Relaxed structures: LiAu6Cd

Shear strain was applied to LiAu6Cd between [110] and [001]. The strain is the decrease of the right angle between them, in hundredths of a radian. Only the atoms relaxed in the strained cells.

LiAu6Cd (P4/mmm), +1.5% shear strain between [110] and [001], relaxed in PBEsol (VASP):
{"group": "C2/m", "cell": {"a": 5.74, "b": 5.74, "c": 8.109, "beta": 90.86}, "sites": [["Au", "2b", 0, 0.5, 0], ["Au", "2d", 0, 0.5, 0.5], ["Au", "8j", 0.2492, 0.2505, 0.2593], ["Cd", "2a", 0, 0, 0], ["Li", "2c", 0, 0, 0.5]]}

LiAu6Cd (P4/mmm), +3% shear strain between [110] and [001], relaxed in PBEsol (VASP):
{"group": "C2/m", "cell": {"a": 5.74, "b": 5.74, "c": 8.11, "beta": 91.72}, "sites": [["Au", "2b", 0, 0.5, 0], ["Au", "2d", 0, 0.5, 0.5], ["Au", "8j", 0.2484, 0.2509, 0.2594], ["Cd", "2a", 0, 0, 0], ["Li", "2c", 0, 0, 0.5]]}

LiAu6Cd (P4/mmm), +4.5% shear strain between [110] and [001], relaxed in PBEsol (VASP):
{"group": "C2/m", "cell": {"a": 5.741, "b": 5.74, "c": 8.111, "beta": 92.58}, "sites": [["Au", "2b", 0, 0.5, 0], ["Au", "2d", 0, 0.5, 0.5], ["Au", "8j", 0.2476, 0.2514, 0.2596], ["Cd", "2a", 0, 0, 0], ["Li", "2c", 0, 0, 0.5]]}
